Triclinic Ca3CdC4O12 from first principles

This crystal was derived from CaCO3 (Pnma) by replacing 25% of the Ca by Cd in an ordered pattern.

VASP relaxed the cell in r2SCAN, with PBE PAW potentials (C, O, Ca_sv, Cd), a 520 eV cutoff, Gaussian smearing of 0.02 eV. That geometry also served for the hybrid HSE06@PBE (GPAW). A copy was also relaxed with PBE (VASP).

Computing times, on virtual CPUs of a shared server
Method | k-points | One run
r2SCAN (VASP) | 3×3×5 | not given
PBE (VASP) | 3×3×5 | not given
mBJ (VASP) | 3×3×5 | not given
HSE06@PBE (GPAW) | 2×2×3 | 5.2 min on 4 CPUs
One run is the wall time to compute the 20-atom cell from scratch, at fixed geometry with those k-points, plus any analysis of its bands, orbitals and charges, which differs between methods.

The formation energy's elemental references include diamond-cubic C.

The crystal is triclinic (P-1). Its primitive cell in fractional coordinates:
a, b, c = 6.577, 8.438, 4.449 Å; α, β, γ = 90.09°, 90.16°, 89.92°
C 0.6312 0.2464 0.0237
C 0.8661 0.7509 0.5241
C 0.1339 0.2491 0.4759
C 0.3688 0.7536 0.9763
O 0.0372 0.25 0.2251
O 0.325 0.6168 0.0904
O 0.538 0.2421 0.278
O 0.675 0.3832 0.9096
O 0.8174 0.6174 0.3993
O 0.9628 0.75 0.7749
O 0.1826 0.3826 0.6007
O 0.181 0.1155 0.6004
O 0.819 0.8845 0.3996
O 0.6823 0.1164 0.8908
O 0.3177 0.8836 0.1092
O 0.462 0.7579 0.722
Cd 0.5 0 0.5
Ca 0 0 0
Ca 0 0.5 0
Ca 0.5 0.5 0.5

Band gap (eV): r2SCAN gives 4.79, HSE06@PBE gives 6.07, PBE gives 3.91
Formation energy (eV/atom): r2SCAN gives −2.208, PBE gives −2.059
Volume per atom (Å³): r2SCAN gives 12.35, PBE gives 12.79
Harmonic-mean electron mass (m_e): r2SCAN gives 1.003, PBE gives 1.121

In r2SCAN the gap is nearly direct; the valence edge is mainly O p; the conduction edge is mainly Cd s and O s.

At 0 K, the machine-learned potential MACE-MPA-0 finds it unstable, with imaginary vibration at the zone centre (down to 38i cm⁻¹).